Relaxed structures from a DFT study of C on Pb's site in PbTiO3 (P4mm)

They can include metastable forms and reference structures, such as a clean host or a free molecule. Learned potentials proposed many of the starting structures, and made any amorphous part.

A periodic cell (CO36Pb11Ti12), relaxed in r2SCAN:
60
Lattice="7.6846 -3.8423 4.4826 3.8423 7.6846 -4.4826 -3.8423 7.6846 4.4826" pbc="T T T"
C 3.394 8.128 -3.566
O 3.871 5.612 -2.636
Ti 5.761 5.795 -2.387
O 1.832 5.78 -0.666
O 5.879 5.739 -0.609
O 1.9 9.618 -0.584
O 2.012 1.964 -0.517
Pb 3.842 3.846 -0.01
Pb 7.628 3.852 -0.049
Pb 7.602 7.731 -0.021
Pb -0.033 7.708 0.102
Pb 3.839 7.71 0.097
Pb 3.887 11.527 0.101
Pb 0.025 11.586 0.125
O -0.082 1.596 1.542
O 9.911 3.922 1.54
O 3.875 1.981 1.639
O 7.731 2.03 1.632
O 1.799 3.81 1.613
O 5.765 3.862 1.597
O 3.803 5.736 1.615
O -0.026 5.79 1.637
O 5.768 7.659 1.631
O 5.785 0.022 1.667
O 7.688 5.7 1.721
O 1.91 7.681 1.656
O -0.016 9.633 1.699
O 3.874 9.552 1.683
O 1.994 11.501 1.66
O 2.094 -0.024 1.788
Ti 2.019 1.889 2.005
Ti 9.641 1.848 2.056
Ti 5.812 1.943 2.07
Ti 1.89 5.735 2.082
Ti 5.71 5.75 2.094
Ti 1.929 9.612 2.114
Ti 9.473 5.9 2.151
Ti 5.796 9.593 2.217
O 1.958 1.926 3.77
O 5.817 1.929 3.831
O 1.939 5.714 3.837
O 5.688 5.754 3.847
O 5.638 -1.788 3.924
O 1.962 9.66 3.877
O -1.828 5.705 3.953
O 5.727 9.468 3.954
Pb 7.663 0.093 4.463
Pb 3.846 7.634 4.543
Pb 3.824 3.841 4.634
Pb -0.019 7.611 4.558
O 0.063 5.718 6.112
O 5.859 0.004 6.212
O 3.867 1.856 6.204
O 1.938 3.805 6.229
O 5.766 3.844 6.213
O 3.842 5.755 6.198
O 5.7 7.666 6.194
Ti 5.751 1.954 6.696
Ti 5.748 5.731 6.711
Ti 1.934 5.759 6.677

A periodic cell (CO36Pb11Ti12, charge +2), relaxed in r2SCAN:
60
Lattice="7.6846 -3.8423 4.4826 3.8423 7.6846 -4.4826 -3.8423 7.6846 4.4826" pbc="T T T"
O 2.657 7.685 -2.899
O 5.003 7.684 -2.909
C 3.831 8.211 -2.943
O 3.849 5.351 -2.717
Ti 5.725 5.628 -2.503
O 1.885 5.76 -0.704
O 5.779 5.772 -0.731
O 1.927 9.605 -0.738
O 1.971 1.933 -0.431
Pb 7.59 3.855 -0.104
Pb 3.859 3.974 -0.111
Pb -0.053 7.726 0.084
Pb 3.918 11.459 0.079
Pb 3.872 7.72 0.157
O -0.015 1.836 1.544
O 5.674 3.841 1.54
O 7.77 2.123 1.622
O 1.927 3.878 1.639
O 3.817 5.795 1.621
O 5.901 0.012 1.674
O 3.866 1.747 1.66
O 7.678 5.58 1.662
O -0.024 5.749 1.685
O 1.88 7.69 1.667
O 5.843 7.657 1.673
O 3.88 9.503 1.714
O 2.1 11.459 1.687
O -0.005 9.668 1.753
Ti 2.083 2.075 1.921
Ti 9.659 1.783 2.009
Ti 5.842 1.956 2.011
Ti 9.454 5.928 2.001
Ti 5.718 5.731 2.084
Ti 1.895 5.794 2.102
Ti 1.925 9.568 2.16
Ti -1.953 9.55 2.302
Ti 5.792 9.602 2.261
O 1.937 1.874 3.678
O 5.848 1.962 3.781
O 5.722 5.691 3.838
O 1.921 5.776 3.862
O 1.959 9.588 3.922
O 5.678 -1.837 3.981
O -1.894 5.704 4.019
O 5.771 9.503 4.008
Pb 7.606 0.221 4.393
Pb 3.747 0.129 4.452
Pb 0.166 7.6 4.463
Pb 3.868 7.581 4.545
Pb 7.648 7.593 4.516
Pb 3.841 3.864 4.673
O 5.735 0.051 6.173
O 3.839 1.953 6.207
O 5.803 3.841 6.249
O -0.034 5.961 6.154
O 5.602 7.607 6.227
O 1.813 3.841 6.255
O 3.825 5.668 6.267
Ti 1.922 5.766 6.715
Ti 5.736 1.971 6.752

A periodic cell (CO36Pb11Ti12, charge -2), relaxed in r2SCAN:
60
Lattice="7.6846 -3.8423 4.4826 3.8423 7.6846 -4.4826 -3.8423 7.6846 4.4826" pbc="T T T"
O 3.832 5.68 -2.643
Ti 5.737 5.814 -2.375
O 1.866 5.82 -0.569
O 5.817 5.816 -0.592
O 1.92 2.066 -0.531
O 1.84 9.585 -0.546
Pb 7.736 7.664 0.05
Pb -0.05 3.788 0.145
Pb 3.83 3.85 0.057
Pb 7.747 3.872 0.106
Pb 0.006 7.662 0.058
Pb 3.88 7.714 0.103
Pb 3.815 11.494 0.132
Pb -0.015 11.598 0.166
O 7.667 1.896 1.643
O 3.839 1.956 1.607
O 5.765 3.868 1.65
O 3.874 5.838 1.639
O 7.677 5.764 1.634
O 1.913 7.696 1.618
O 5.697 -0.015 1.658
O 1.972 3.877 1.659
O 0.018 5.796 1.723
O 5.868 7.772 1.681
O -0.098 9.512 1.724
O 2.001 0.006 1.795
O -0.006 2.021 1.847
O 9.502 3.854 1.797
O 3.835 9.555 1.774
O 1.888 11.451 1.775
Ti 1.882 1.899 2.098
Ti 5.754 1.929 2.07
Ti 9.634 2 2.136
Ti 1.901 5.776 2.079
Ti 5.793 5.793 2.089
Ti 9.629 5.749 2.162
Ti 1.867 9.583 2.157
Ti 5.726 9.658 2.216
Ti -1.848 5.685 2.429
O 5.755 1.921 3.816
O 1.94 5.742 3.849
O 5.761 5.761 3.845
O 5.725 -1.825 3.933
O 2.024 1.974 3.863
O 1.869 9.546 3.918
O 5.707 9.554 3.963
O -1.708 5.472 4.212
Pb 3.689 3.944 4.386
Pb -0.071 7.675 4.632
Pb 3.842 7.729 4.563
O 1.889 3.852 6.144
O 3.802 5.834 6.096
O 5.684 -0.021 6.219
O 0.026 5.716 6.216
O 5.728 7.691 6.183
O 3.901 2.169 6.274
O 5.526 3.81 6.254
Ti 1.925 5.757 6.66
Ti 5.679 5.833 6.683
C 4.472 3.259 7.111

A periodic cell (CO36Pb11Ti12, charge +1, atomic moments summing to 0.7 μB), relaxed in r2SCAN:
60
Lattice="7.6846 -3.8423 4.4826 3.8423 7.6846 -4.4826 -3.8423 7.6846 4.4826" pbc="T T T"
C 3.437 8.098 -3.262
O 3.862 5.63 -2.705
Ti 5.757 5.795 -2.417
O 1.83 5.77 -0.701
O 1.923 9.598 -0.737
O 5.835 5.732 -0.637
O 2.011 1.919 -0.483
Pb 7.533 3.851 -0.113
Pb 3.832 3.879 -0.032
Pb 7.539 7.79 -0.043
Pb -0.034 7.733 0.079
Pb 3.827 7.725 0.122
Pb 0.045 11.541 0.094
Pb 3.892 11.516 0.114
O -0.026 1.589 1.506
O 9.936 3.88 1.486
O 3.909 1.97 1.645
O 7.74 2.038 1.611
O 1.808 3.812 1.606
O 5.758 3.872 1.573
O 3.79 5.744 1.6
O -0.021 5.8 1.635
O 5.754 7.673 1.627
O 5.805 0.012 1.716
O 7.641 5.726 1.685
O 1.917 7.686 1.656
O -0.013 9.623 1.709
O 3.866 9.562 1.705
O 1.985 11.487 1.657
O 2.063 -0.018 1.758
Ti 9.625 1.769 2.017
Ti 2.094 1.921 1.988
Ti 9.407 5.97 2.013
Ti 5.841 1.952 2.063
Ti 1.881 5.735 2.087
Ti 5.682 5.754 2.092
Ti 1.92 9.598 2.144
Ti -1.933 9.541 2.26
Ti 5.795 9.593 2.253
O 1.984 1.93 3.758
O 5.856 1.961 3.824
O 1.947 5.721 3.843
O 5.671 5.748 3.844
O 1.959 9.655 3.908
O 5.686 -1.836 4.019
O -1.838 5.713 3.971
O 5.757 9.462 3.991
Pb 7.67 0.191 4.416
Pb 3.833 7.58 4.544
Pb 3.818 3.85 4.643
Pb 0.015 7.586 4.565
O 5.843 0.054 6.17
O 3.86 1.87 6.217
O 5.769 3.84 6.219
O 0.071 5.719 6.157
O 3.836 5.735 6.241
O 5.697 7.622 6.212
O 1.936 3.81 6.273
Ti 5.752 1.969 6.708
Ti 1.943 5.751 6.753

A periodic cell (CO36Pb11Ti12, charge -2), relaxed in r2SCAN:
60
Lattice="7.6846 -3.8423 4.4826 3.8423 7.6846 -4.4826 -3.8423 7.6846 4.4826" pbc="T T T"
O 3.844 5.631 -2.674
Ti 5.741 5.659 -2.337
O 5.628 7.685 -1.792
O 1.974 2.069 -0.67
O 1.898 5.741 -0.605
O 1.91 9.606 -0.611
O 5.82 5.449 -0.504
Pb -0.004 3.761 0.041
Pb 3.889 3.856 0.008
Pb 3.863 11.511 0.009
Pb 7.732 3.86 0.06
Pb 3.768 7.699 0.12
Pb 7.74 7.665 0.086
C 1.77 0.001 1.408
O 5.743 -0.01 1.615
O 7.669 1.879 1.642
O 1.942 3.886 1.613
O -0.008 5.744 1.601
O 7.691 5.747 1.625
O 3.825 5.795 1.648
O 1.86 7.686 1.635
O 5.773 7.69 1.572
O -0.008 9.629 1.611
O 1.947 11.484 1.628
O 3.813 1.857 1.685
O 5.739 3.805 1.713
O 3.821 9.568 1.659
O 0.009 2.035 1.792
O 9.567 3.831 1.779
Ti 5.772 5.757 2.028
Ti 5.754 1.9 2.101
Ti 1.905 2.026 2.135
Ti 9.639 1.959 2.112
Ti 9.657 5.713 2.102
Ti 1.891 5.764 2.057
Ti 1.888 9.613 2.075
Ti 5.768 9.621 2.066
O -1.848 5.646 3.803
O 1.841 5.759 3.824
O 5.794 5.816 3.789
O 5.746 9.506 3.815
O 1.858 9.603 3.843
O 5.727 -1.863 3.9
O 5.764 1.893 3.862
O 1.954 2.246 3.968
Pb 3.786 3.823 4.54
Pb 7.63 3.867 4.511
Pb 0.053 7.657 4.463
Pb 3.88 7.707 4.542
Pb 7.654 7.777 4.507
O 5.716 -0.005 6.104
O 3.836 1.955 6.12
O 5.798 3.859 6.136
O 3.817 5.782 6.146
O 5.729 7.694 6.055
O 1.868 3.88 6.193
O -0.031 5.832 6.17
Ti 5.761 1.924 6.565
Ti 1.914 5.767 6.63
Ti 5.743 5.783 6.571

A periodic cell (CO36Pb11Ti12, charge -2), relaxed in r2SCAN:
60
Lattice="7.6846 -3.8423 4.4826 3.8423 7.6846 -4.4826 -3.8423 7.6846 4.4826" pbc="T T T"
O 3.788 5.643 -2.516
Ti 5.699 5.812 -2.34
O 5.79 5.766 -0.553
O 1.915 9.655 -0.59
O 1.952 1.952 -0.521
O 1.905 5.801 -0.514
Pb 0.011 3.792 0.092
Pb 3.84 3.87 0.107
Pb 3.832 7.701 0.104
Pb 7.598 7.661 0.058
Pb 0.029 7.753 0.088
Pb 3.923 11.446 0.133
Pb 7.726 3.862 0.163
Pb -0.102 11.592 0.192
O 0.051 5.786 1.465
O 1.925 3.856 1.633
O 3.865 1.98 1.731
O 3.838 5.782 1.658
O 7.647 5.807 1.691
O 1.909 7.732 1.664
O 5.728 7.704 1.679
O -0.027 9.627 1.746
O 3.845 9.595 1.717
O 1.944 11.531 1.697
O 1.986 0.005 1.789
O 5.728 0.027 1.81
O 7.635 1.909 1.756
O -0.034 2.019 1.756
O 5.772 3.869 1.754
O 9.491 3.859 1.846
Ti 1.844 1.885 2.072
Ti 1.874 5.774 2.058
Ti 9.622 5.761 2.122
Ti 9.622 1.989 2.204
Ti 5.745 5.8 2.153
Ti 1.915 9.649 2.151
Ti 5.77 9.608 2.202
Ti 5.747 1.969 2.251
O -1.209 5.819 3.678
O 1.846 1.957 3.838
O 1.858 5.768 3.828
O 5.718 5.846 3.911
O 1.924 9.633 3.914
O 5.656 -1.911 3.998
O 5.703 1.99 4.023
C -2.439 5.841 3.962
O 5.756 9.51 3.961
Pb 3.748 3.907 4.582
Pb 3.838 7.715 4.661
Pb 0.103 7.798 4.676
O 3.7 1.953 5.977
O 5.705 0.045 6.144
O 5.724 3.891 6.137
O 1.876 3.855 6.227
O 0.003 5.768 6.192
O 3.788 5.774 6.227
O 5.687 7.679 6.219
Ti 5.696 1.954 6.364
Ti 1.868 5.757 6.737
Ti 5.72 5.762 6.696

A periodic cell (CO69Pb22Ti23), relaxed in r2SCAN:
115
Lattice="-11.5269 3.8423 0 0 -11.5269 4.4826 -3.8423 7.6846 8.9651" pbc="T T T"
C -0.456 0.456 0.944
O -1.619 0.096 1.567
O -3.797 -1.808 1.676
O -9.561 -0.03 1.701
O -5.763 0.003 1.681
O -7.675 1.88 1.686
O -3.849 1.865 1.741
O -11.506 1.777 1.841
O -9.46 3.825 1.837
Ti -1.877 -1.997 2.085
Ti -5.735 -1.904 2.14
Ti -9.6 -1.921 2.156
Ti -9.631 1.947 2.163
Ti -5.816 1.919 2.161
Ti -2.062 2.07 2.184
O -1.952 -1.88 3.841
O -9.637 5.782 3.845
O -5.74 -5.767 3.92
O -1.921 -5.817 3.902
O -9.638 -1.943 3.923
O -5.724 -1.909 3.901
O -9.578 1.894 3.935
O -5.809 1.912 3.921
O -1.952 1.954 3.927
O -9.512 -5.706 3.997
Pb -3.901 -7.644 4.53
Pb -11.504 -3.772 4.505
Pb -7.767 -7.732 4.601
Pb -7.667 -3.837 4.58
Pb -3.834 -3.812 4.582
Pb -11.507 0.042 4.575
Pb -7.695 0.009 4.614
Pb -3.863 0 4.609
Pb -7.687 3.844 4.61
Pb -11.522 3.856 4.61
Pb -3.871 3.881 4.67
O -11.621 -6.076 6.052
O -11.538 -1.889 6.146
O -5.765 -7.691 6.193
O -1.839 -7.674 6.226
O -3.815 -5.788 6.173
O -7.657 -5.697 6.203
O -9.734 -3.88 6.162
O -5.715 -3.843 6.165
O -1.931 -3.818 6.161
O -7.702 -1.976 6.2
O -3.839 -1.901 6.172
O -9.604 -0.011 6.188
O -5.785 -0.008 6.198
O -11.531 1.927 6.164
O -7.69 1.924 6.197
O -3.852 1.918 6.207
O -9.611 3.844 6.18
O -5.769 3.846 6.212
O -13.447 3.851 6.179
O -11.527 5.764 6.193
O -7.683 5.764 6.205
O -13.457 7.69 6.217
Ti -9.522 -5.804 6.571
Ti -5.725 -5.764 6.634
Ti -1.91 -5.707 6.635
Ti -9.627 -1.945 6.63
Ti -5.763 -1.931 6.639
Ti -1.925 -1.903 6.639
Ti -9.61 1.912 6.636
Ti -9.603 5.757 6.647
Ti -5.769 1.921 6.661
Ti -13.455 5.769 6.653
Ti -5.755 5.77 6.731
O -5.728 -5.752 8.388
O -5.747 -1.952 8.393
O -13.445 -1.875 8.39
O -9.638 -1.949 8.388
O -13.451 1.92 8.394
O -9.621 1.917 8.393
O -5.779 1.915 8.417
O -13.448 5.745 8.411
O -9.566 5.774 8.408
O -5.828 5.673 8.472
O -13.373 9.533 8.459
Pb -7.744 7.663 8.997
Pb -7.665 -3.858 9.101
Pb -11.527 -3.825 9.113
Pb -11.549 0.006 9.118
Pb -7.684 -0.024 9.086
Pb -3.833 -0.02 9.113
Pb -11.542 3.823 9.124
Pb -7.685 3.82 9.06
Pb -3.793 3.904 9.093
Pb -11.55 7.671 9.091
Pb -3.845 -3.834 9.171
O -3.842 -5.775 10.732
O -5.782 -3.852 10.727
O -9.603 -3.85 10.67
O -11.533 -1.928 10.689
O -7.689 -1.926 10.655
O -3.839 -1.917 10.737
O -13.421 0.002 10.735
O -9.614 -0.006 10.676
O -5.763 -0.02 10.654
O -11.526 1.94 10.698
O -7.689 1.876 10.667
O -3.845 1.921 10.678
O -13.456 3.828 10.694
O -9.548 3.849 10.681
O -5.823 3.819 10.687
O -11.508 5.727 10.692
Ti -9.607 -1.922 11.116
Ti -9.603 1.923 11.125
Ti -5.766 1.888 11.105
Ti -13.456 -1.913 11.199
Ti -5.764 -1.934 11.184
Ti -13.459 1.905 11.219
O -9.572 -1.927 12.877
O -5.898 -1.8 12.914

A periodic cell (CO69Pb22Ti23, charge +2), relaxed in r2SCAN:
115
Lattice="-11.5269 3.8423 0 0 -11.5269 4.4826 -3.8423 7.6846 8.9651" pbc="T T T"
O -1.179 0.018 1.63
O -10.366 3.855 1.616
C -11.534 4.387 1.578
O -3.787 -1.682 1.672
O -9.44 -0.054 1.705
O -5.905 0.049 1.651
O -3.87 1.779 1.69
O -7.771 2.155 1.663
O -11.534 1.52 1.756
Ti -1.873 -2.05 2.026
Ti -9.676 1.789 2.037
Ti -2.086 2.094 2.025
Ti -9.591 -1.96 2.131
Ti -5.739 -1.879 2.096
Ti -5.854 1.96 2.106
O -9.573 5.742 3.747
O -1.9 -1.907 3.787
O -9.643 1.941 3.795
O -1.941 1.935 3.767
O -5.732 -5.783 3.889
O -1.888 -5.797 3.891
O -9.625 -1.956 3.898
O -5.76 -1.897 3.86
O -5.821 1.955 3.862
O -1.994 -9.572 4.046
O -9.541 -5.717 4.06
Pb -7.564 -7.704 4.423
Pb -11.509 -3.634 4.438
Pb -3.868 -7.586 4.464
Pb -3.816 -3.775 4.547
Pb -7.596 -3.721 4.486
Pb -11.51 0.115 4.548
Pb -3.838 0.031 4.563
Pb -7.685 0.061 4.586
Pb -7.677 3.876 4.599
Pb -3.863 3.885 4.645
Pb -11.519 3.858 4.663
O -5.662 -7.682 6.096
O -7.652 -5.901 6.143
O -11.532 -5.832 6.087
O -3.808 -5.719 6.127
O -5.793 -3.842 6.125
O -1.903 -3.798 6.145
O -3.845 -1.914 6.138
O -1.924 -7.639 6.167
O -9.595 -3.801 6.178
O -11.515 -1.923 6.152
O -7.693 -1.898 6.154
O -9.614 0.037 6.185
O -5.769 0.012 6.152
O -7.695 1.938 6.192
O -3.847 1.93 6.183
O -11.526 1.957 6.184
O -13.456 3.859 6.165
O -9.609 3.859 6.196
O -5.759 3.856 6.22
O -11.532 5.778 6.188
O -7.683 5.773 6.218
O -13.459 7.685 6.211
Ti -9.441 -5.6 6.489
Ti -5.695 -5.75 6.587
Ti -1.903 -5.677 6.616
Ti -9.606 -1.851 6.646
Ti -5.764 -1.91 6.608
Ti -1.938 -1.895 6.636
Ti -5.771 1.919 6.645
Ti -9.603 5.771 6.647
Ti -9.604 1.937 6.673
Ti -13.464 5.767 6.658
Ti -5.753 5.772 6.748
O -5.724 -5.75 8.34
O -13.449 -1.855 8.368
O -9.617 -1.879 8.402
O -5.735 -1.933 8.363
O -13.485 1.926 8.388
O -9.607 1.927 8.432
O -5.778 1.899 8.406
O -13.444 5.742 8.419
O -9.585 5.808 8.414
O -5.804 5.704 8.499
O -13.419 9.53 8.494
Pb -7.815 7.68 8.934
Pb -7.706 3.795 9.017
Pb -3.859 3.787 8.976
Pb -11.549 7.634 8.997
Pb -11.561 -3.821 9.097
Pb -7.637 -3.839 9.119
Pb -7.661 -0.056 9.1
Pb -3.847 -0.074 9.114
Pb -11.577 0.002 9.131
Pb -11.562 3.796 9.113
Pb -3.845 -3.84 9.179
O -3.845 -5.765 10.736
O -9.602 -3.849 10.653
O -5.787 -3.845 10.745
O -11.549 -1.943 10.686
O -7.674 -1.915 10.706
O -9.648 -0.007 10.679
O -5.72 -0.036 10.716
O -7.688 1.822 10.657
O -11.532 1.973 10.725
O -3.839 1.977 10.67
O -13.493 3.814 10.714
O -5.935 3.792 10.659
O -9.49 3.867 10.671
O -11.505 5.662 10.664
O -3.84 -1.938 10.777
O -13.414 0.004 10.775
Ti -9.616 -1.92 11.082
Ti -9.595 1.934 11.085
Ti -5.766 1.883 11.087
Ti -13.469 -1.915 11.226
Ti -5.744 -1.952 11.262
Ti -13.464 1.9 11.273
O -9.634 -1.905 12.856

A periodic cell (CO69Pb22Ti23, charge -2), relaxed in r2SCAN:
115
Lattice="-11.5269 3.8423 0 0 -11.5269 4.4826 -3.8423 7.6846 8.9651" pbc="T T T"
O -3.847 -1.985 1.691
O -9.561 -0.031 1.69
O -5.728 -0.042 1.713
O -7.662 1.877 1.69
O -3.855 1.92 1.667
O -2.012 -0.031 1.833
O -9.514 3.819 1.786
O -11.568 1.77 2.005
Ti -9.655 1.945 2.14
Ti -5.779 1.898 2.13
Ti -1.887 1.864 2.141
Ti -5.728 -1.963 2.172
Ti -9.61 -1.913 2.157
Ti -1.896 -1.894 2.22
O -5.757 -5.776 3.915
O -1.94 -5.775 3.922
O -9.577 -5.737 3.922
O -9.618 -1.916 3.916
O -5.717 -1.944 3.928
O -9.563 1.9 3.927
O -5.775 1.9 3.893
O -1.931 1.899 3.904
O -9.598 5.744 3.875
O -1.996 -1.94 3.993
Pb -3.901 3.806 4.538
Pb -3.814 -7.718 4.62
Pb -7.596 -7.599 4.643
Pb -11.535 -3.933 4.619
Pb -3.824 -3.855 4.607
Pb -7.71 -3.847 4.58
Pb -11.532 -0.001 4.586
Pb -7.7 0.025 4.56
Pb -3.824 0.002 4.572
Pb -11.521 3.836 4.573
Pb -7.711 3.834 4.561
O -9.592 -3.848 6.13
O -7.68 -1.916 6.127
O -9.614 -0.011 6.148
O -9.611 3.831 6.15
O -13.467 7.682 6.138
O -5.761 -7.679 6.2
O -1.956 -7.681 6.197
O -3.839 -5.754 6.21
O -7.676 -5.723 6.156
O -1.922 -3.86 6.204
O -5.753 -3.83 6.166
O -11.543 -1.941 6.209
O -3.844 -1.916 6.178
O -5.764 0.004 6.155
O -11.528 1.916 6.153
O -7.685 1.905 6.166
O -3.844 1.915 6.165
O -13.441 3.847 6.157
O -5.778 3.818 6.152
O -7.687 5.739 6.157
O -11.521 5.764 6.162
O -11.538 -5.693 6.277
Ti -9.655 -5.836 6.586
Ti -5.771 -5.739 6.618
Ti -9.602 -1.945 6.581
Ti -5.77 -1.909 6.594
Ti -1.926 -1.921 6.603
Ti -9.603 1.908 6.599
Ti -5.76 1.918 6.622
Ti -9.591 5.746 6.618
Ti -13.446 5.762 6.616
Ti -5.757 5.754 6.627
Ti -1.924 -5.782 6.671
O -12.712 9.602 8.153
O -9.536 -1.942 8.335
O -5.823 -5.743 8.367
O -5.782 -1.91 8.355
O -9.614 1.908 8.358
O -5.763 1.912 8.381
O -13.455 1.952 8.358
O -13.447 5.744 8.371
O -9.594 5.73 8.377
O -5.763 5.665 8.382
C -13.944 9.643 8.435
O -13.482 -1.93 8.45
Pb -11.484 -3.88 9.02
Pb -3.91 -3.809 9.049
Pb -11.491 0.004 9.035
Pb -7.689 -3.856 9.065
Pb -7.665 -0.023 9.079
Pb -3.84 0 9.098
Pb -11.545 3.806 9.098
Pb -7.664 3.843 9.078
Pb -11.406 7.579 9.129
Pb -7.564 7.662 9.103
Pb -3.925 3.902 9.158
O -3.954 -5.774 10.436
O -11.441 -1.932 10.429
O -9.589 -3.87 10.635
O -7.681 -1.918 10.641
O -13.459 0.006 10.598
O -9.604 -0.001 10.638
O -5.799 -3.838 10.673
O -3.857 -1.917 10.673
O -5.765 -0.018 10.669
O -11.535 1.902 10.666
O -7.691 1.891 10.665
O -3.849 1.908 10.694
O -13.455 3.829 10.662
O -9.606 3.806 10.666
O -5.805 3.81 10.669
O -11.508 5.71 10.698
Ti -13.496 -1.916 10.844
Ti -9.618 -1.937 11.075
Ti -13.469 1.901 11.142
Ti -9.602 1.903 11.117
Ti -5.774 1.902 11.132
Ti -5.768 -1.945 11.162
O -9.639 -1.943 12.834
O -5.832 -1.894 12.913

A periodic cell (CO69Pb22Ti23, charge +1, atomic moments summing to 0.7 μB), relaxed in r2SCAN:
115
Lattice="-11.5269 3.8423 0 0 -11.5269 4.4826 -3.8423 7.6846 8.9651" pbc="T T T"
C -11.946 4.276 1.251
O -1.592 0.052 1.531
O -3.798 -1.796 1.66
O -9.571 -0.027 1.695
O -5.776 0.008 1.666
O -7.693 1.894 1.676
O -3.893 1.883 1.701
O -11.519 1.805 1.794
O -9.491 3.844 1.806
Ti -1.905 -2.072 2.066
Ti -9.597 -1.916 2.145
Ti -5.741 -1.902 2.13
Ti -5.841 1.936 2.149
Ti -2.128 2.143 2.054
Ti -9.642 1.954 2.153
O -1.945 -1.896 3.819
O -1.926 1.928 3.78
O -5.724 -5.772 3.902
O -1.906 -5.811 3.899
O -9.642 -1.945 3.917
O -5.727 -1.911 3.89
O -9.59 1.899 3.923
O -5.824 1.922 3.907
O -9.606 5.792 3.859
O -1.996 -9.532 4.044
O -9.512 -5.723 4.012
Pb -3.957 -7.585 4.48
Pb -11.469 -3.67 4.466
Pb -7.778 -7.729 4.571
Pb -7.64 -3.811 4.564
Pb -3.828 -3.784 4.567
Pb -7.692 0.027 4.611
Pb -3.842 0.014 4.586
Pb -11.49 0.074 4.58
Pb -7.674 3.846 4.622
Pb -11.512 3.85 4.637
Pb -3.868 3.885 4.661
O -11.567 -6.082 6.028
O -11.525 -1.875 6.144
O -5.77 -7.675 6.174
O -1.845 -7.626 6.197
O -3.806 -5.778 6.153
O -7.624 -5.688 6.211
O -9.73 -3.878 6.165
O -5.702 -3.835 6.151
O -1.927 -3.799 6.161
O -7.698 -1.976 6.188
O -3.832 -1.884 6.157
O -9.593 -0.001 6.202
O -5.784 -0.003 6.176
O -11.525 1.936 6.177
O -7.685 1.937 6.203
O -3.841 1.912 6.192
O -9.609 3.848 6.189
O -5.756 3.844 6.22
O -13.434 3.858 6.166
O -11.527 5.766 6.184
O -7.675 5.766 6.224
O -13.454 7.677 6.201
Ti -9.443 -5.77 6.589
Ti -5.693 -5.748 6.638
Ti -1.904 -5.675 6.631
Ti -9.613 -1.935 6.64
Ti -5.755 -1.922 6.623
Ti -1.929 -1.892 6.643
Ti -9.602 5.759 6.638
Ti -9.599 1.912 6.653
Ti -5.759 1.913 6.659
Ti -13.454 5.767 6.661
Ti -5.747 5.769 6.743
O -5.706 -5.738 8.392
O -13.446 -1.855 8.385
O -9.618 -1.945 8.397
O -5.739 -1.942 8.376
O -13.461 1.936 8.397
O -9.604 1.926 8.411
O -5.772 1.893 8.415
O -13.454 5.746 8.421
O -9.562 5.789 8.405
O -13.385 9.541 8.444
O -5.799 5.679 8.487
Pb -7.85 7.645 8.94
Pb -7.701 3.792 9.036
Pb -11.53 -3.837 9.09
Pb -7.646 -3.844 9.126
Pb -7.666 -0.052 9.1
Pb -11.549 0.006 9.117
Pb -3.839 -0.041 9.125
Pb -11.551 3.822 9.122
Pb -3.781 3.885 9.069
Pb -11.568 7.679 9.078
Pb -3.848 -3.823 9.179
O -3.838 -5.772 10.726
O -9.601 -3.85 10.671
O -11.531 -1.936 10.667
O -7.674 -1.931 10.707
O -13.413 0.006 10.738
O -9.613 -0.009 10.676
O -5.754 -0.043 10.698
O -11.52 1.949 10.696
O -7.682 1.864 10.659
O -3.844 1.914 10.685
O -13.455 3.83 10.703
O -5.824 3.787 10.68
O -9.537 3.853 10.67
O -11.511 5.728 10.691
O -5.772 -3.843 10.765
O -3.842 -1.92 10.777
Ti -9.611 -1.921 11.108
Ti -9.601 1.926 11.104
Ti -5.761 1.86 11.103
Ti -13.449 -1.916 11.178
Ti -13.454 1.911 11.231
Ti -5.754 -1.944 11.263
O -9.603 -1.931 12.872

A periodic cell (CO36Pb11Ti12), relaxed in r2SCAN:
60
Lattice="7.6846 -3.8423 4.4826 3.8423 7.6846 -4.4826 -3.8423 7.6846 4.4826" pbc="T T T"
O 3.794 5.686 -2.59
Ti 5.689 5.803 -2.308
Ti 1.903 9.572 -2.196
O 1.874 1.98 -0.618
O 1.815 5.691 -0.491
O 5.764 5.762 -0.544
O 1.821 9.64 -0.436
Pb 3.79 3.834 0.117
Pb 7.601 3.785 0.135
Pb -0.039 7.699 0.128
Pb 3.822 7.657 0.138
Pb 7.641 7.677 0.106
Pb 3.667 11.451 0.062
Pb -0.057 11.658 0.14
Pb 0.022 3.898 0.169
O 7.647 1.907 1.636
O 5.745 7.676 1.644
O 5.735 -0.039 1.694
O 3.799 1.935 1.666
O 5.748 3.841 1.682
O 1.883 3.86 1.742
O -0.025 5.73 1.724
O 3.79 5.767 1.75
O 7.682 5.77 1.669
O 1.86 7.656 1.742
O -0.054 9.611 1.718
O 3.791 9.572 1.668
O 1.9 11.529 1.705
O 1.954 0.002 1.809
O -0.052 1.98 1.94
O 9.481 3.845 1.931
Ti 5.719 1.869 2.095
Ti 5.781 5.76 2.126
Ti 1.854 9.628 2.139
Ti 5.73 9.642 2.07
Ti 1.829 1.873 2.21
Ti 9.606 1.974 2.218
Ti 1.895 5.768 2.165
O 5.683 9.598 3.827
O 6.332 -2.521 3.897
O 5.749 1.899 3.858
O -1.923 5.716 3.932
O 5.81 5.773 3.882
O 1.907 9.659 3.907
O 1.948 1.85 3.97
O 1.852 5.788 4.012
C 7.135 -3.297 4.194
Pb 3.941 3.728 4.521
Pb -0.351 7.8 4.509
Pb 3.955 7.818 4.492
Ti 1.864 5.779 5.912
O 1.904 3.823 6.041
O 3.82 5.742 6.021
O 3.827 1.885 6.125
O 5.69 7.703 6.135
O 5.723 -0.025 6.207
O 5.741 3.821 6.171
O -0.006 5.725 6.165
Ti 5.69 5.791 6.582
Ti 5.714 1.897 6.665
